Relaxed structures: UAgCu4

In UAgCu4, one U atom in 4 was replaced by Zr, Hf or Ta. All runs used one cell of 24 atoms, in which the atoms and the lattice relaxed.

Zr substituting for U in UAgCu4 (F-43m), 1 in 4, spin-polarized, not the ground state, relaxed in PBEsol:
{"group": "P-43m", "cell": {"a": 6.995}, "sites": [["Ag", "4e", 0.2462, 0.2462, 0.2462], ["Cu", "4e", 0.3761, 0.3761, 0.6239], ["Cu", "12i", 0.1229, 0.1229, 0.6264], ["U", "3c", 0, 0.5, 0.5], ["Zr", "1a", 0, 0, 0]]}

Zr substituting for U in UAgCu4 (F-43m), 1 in 4, spin-polarized, not the ground state, relaxed in r2SCAN (doubtful):
{"group": "P-43m", "cell": {"a": 7.09}, "sites": [["Ag", "4e", 0.2439, 0.2439, 0.2439], ["Cu", "4e", 0.3761, 0.3761, 0.6239], ["Cu", "12i", 0.1216, 0.1216, 0.6286], ["U", "3c", 0, 0.5, 0.5], ["Zr", "1a", 0, 0, 0]]}

Hf substituting for U in UAgCu4 (F-43m), 1 in 4, spin-polarized, not the ground state, relaxed in PBEsol:
{"group": "P-43m", "cell": {"a": 6.989}, "sites": [["Ag", "4e", 0.2455, 0.2455, 0.2455], ["Cu", "4e", 0.376, 0.376, 0.624], ["Cu", "12i", 0.1225, 0.1225, 0.6273], ["Hf", "1a", 0, 0, 0], ["U", "3c", 0, 0.5, 0.5]]}

Hf substituting for U in UAgCu4 (F-43m), 1 in 4, spin-polarized, not the ground state, relaxed in r2SCAN (doubtful):
{"group": "P-43m", "cell": {"a": 7.075}, "sites": [["Ag", "4e", 0.2436, 0.2436, 0.2436], ["Cu", "4e", 0.3765, 0.3765, 0.6235], ["Cu", "12i", 0.1216, 0.1216, 0.6292], ["Hf", "1a", 0, 0, 0], ["U", "3c", 0, 0.5, 0.5]]}

Ta substituting for U in UAgCu4 (F-43m), 1 in 4, spin-polarized, not the ground state, relaxed in PBEsol:
{"group": "P-43m", "cell": {"a": 6.975}, "sites": [["Ag", "4e", 0.2434, 0.2434, 0.2434], ["Cu", "4e", 0.3758, 0.3758, 0.6242], ["Cu", "12i", 0.1212, 0.1212, 0.6304], ["Ta", "1a", 0, 0, 0], ["U", "3c", 0, 0.5, 0.5]]}

Ta substituting for U in UAgCu4 (F-43m), 1 in 4, spin-polarized, not the ground state, relaxed in r2SCAN (doubtful):
{"group": "P-43m", "cell": {"a": 7.052}, "sites": [["Ag", "4e", 0.2423, 0.2423, 0.2423], ["Cu", "4e", 0.3763, 0.3763, 0.6237], ["Cu", "12i", 0.1202, 0.1202, 0.6321], ["Ta", "1a", 0, 0, 0], ["U", "3c", 0, 0.5, 0.5]]}
